Relaxed structures: MnCoPt4Al2

Hydrostatic pressure was applied to MnCoPt4Al2. The atoms and the lattice relaxed at each pressure.

MnCoPt4Al2 (R-3m), at 5 GPa, spin-polarized, relaxed in PBEsol (VASP):
{"group": "R-3m", "cell": {"a": 4.255, "c": 20.869}, "sites": [["Al", "6c", 0, 0, 0.2519], ["Co", "3a", 0, 0, 0], ["Mn", "3b", 0, 0, 0.5], ["Pt", "6c", 0, 0, 0.1244], ["Pt", "6c", 0, 0, 0.3749]]}

MnCoPt4Al2 (R-3m), at 10 GPa, spin-polarized, relaxed in PBEsol (VASP):
{"group": "R-3m", "cell": {"a": 4.226, "c": 20.726}, "sites": [["Al", "6c", 0, 0, 0.2519], ["Co", "3a", 0, 0, 0], ["Mn", "3b", 0, 0, 0.5], ["Pt", "6c", 0, 0, 0.1244], ["Pt", "6c", 0, 0, 0.375]]}

MnCoPt4Al2 (R-3m), at 15 GPa, spin-polarized, relaxed in PBEsol (VASP):
{"group": "R-3m", "cell": {"a": 4.2, "c": 20.594}, "sites": [["Al", "6c", 0, 0, 0.2519], ["Co", "3a", 0, 0, 0], ["Mn", "3b", 0, 0, 0.5], ["Pt", "6c", 0, 0, 0.1245], ["Pt", "6c", 0, 0, 0.375]]}
